Crystal record: ZrTi2Co3P3 (Ima2)

The starting structure is that of TiRuSi (Ima2), with Ru replaced by Co, Si replaced by P, and the Ti on one of its sites replaced by Zr.

VASP relaxed the atoms and the lattice in PBE, with PBE PAW potentials (P, Ti_pv, Co, Zr_sv), a 520 eV cutoff, Gaussian smearing of 0.1 eV and 6×6×6 k-points along the computed cell's own vectors. The spins are collinear and spin–orbit coupling is left out, so no moment has an orbital part. An atom's moment is the part within a sphere round it, so the atoms' moments needn't add up to the cell's. In a test, a search of spin orders like the one below ended with antiparallel spins for three in four known antiferromagnets, and with parallel ones for seven in eight ferromagnets.

Computing times, on virtual CPUs of a shared server
Method | k-points | Work | Runs | Total CPU time
PBE (VASP) | 6×6×6 | 1 cell of 18 atoms, relaxed | 6 | 8.1 h
A total includes any relaxation, mostly from another method's geometry, and further runs for band edges, spin states, other properties or references, whose cells and meshes can differ.

The PBE formation energy is against the pure elements, each relaxed by the same method, and has no fitted corrections. In a test on known compounds, such values lay typically 0.05 eV per atom from measured enthalpies, and over 0.18 in one case of ten. It doesn't show whether the crystal is stable against other compounds.

Property | Method and value
Net spin moment of the 18-atom cell | PBE gives 0.00 μB
Formation energy | PBE gives −1.070 eV/atom
Volume | PBE gives 12.87 Å³ per atom

In PBE the state given has no atom with a moment of 0.1 μB or more, and no gap or one of under 0.1 eV. Its spins started with sizes of 2.5 μB on Co. The crystal was first relaxed from a start with parallel spins, and two other patterns of signs were then tried at that geometry. The first state is the one given. The nearest other had no atom with a moment of 0.1 μB or more, with a net moment of 0.00 μB for this cell, and lay within 1 meV per atom of Co of it, above or below. So small a difference leaves the true order open. The relaxation kept the symmetry of the atoms and their starting spins. Any distortions of under 0.02 Å were then averaged out.

The crystal is orthorhombic, Ima2 (No. 46), with a = 7.229 Å, b = 10.500 Å, c = 6.104 Å. These and the sites are of the conventional cell, and the computed one has 18 atoms.

Element | Site | Position | Spin moment in PBE (μB)
P | 4b | 1/4, 0.0040, 0.0046 | 0.00
P | 8c | 0.0092, 0.1630, 0.4945 | 0.00
Ti | 4b | 3/4, 0.0019, 0.4100 | 0.00
Ti | 4b | 1/4, 0.2937, 0.2889 | 0.00
Co | 4a | 0, 0, 0.7481 | 0.00
Co | 8c | 0.0060, 0.1248, 0.1216 | 0.00
Zr | 4b | 1/4, 0.7070, 0.2874 | 0.00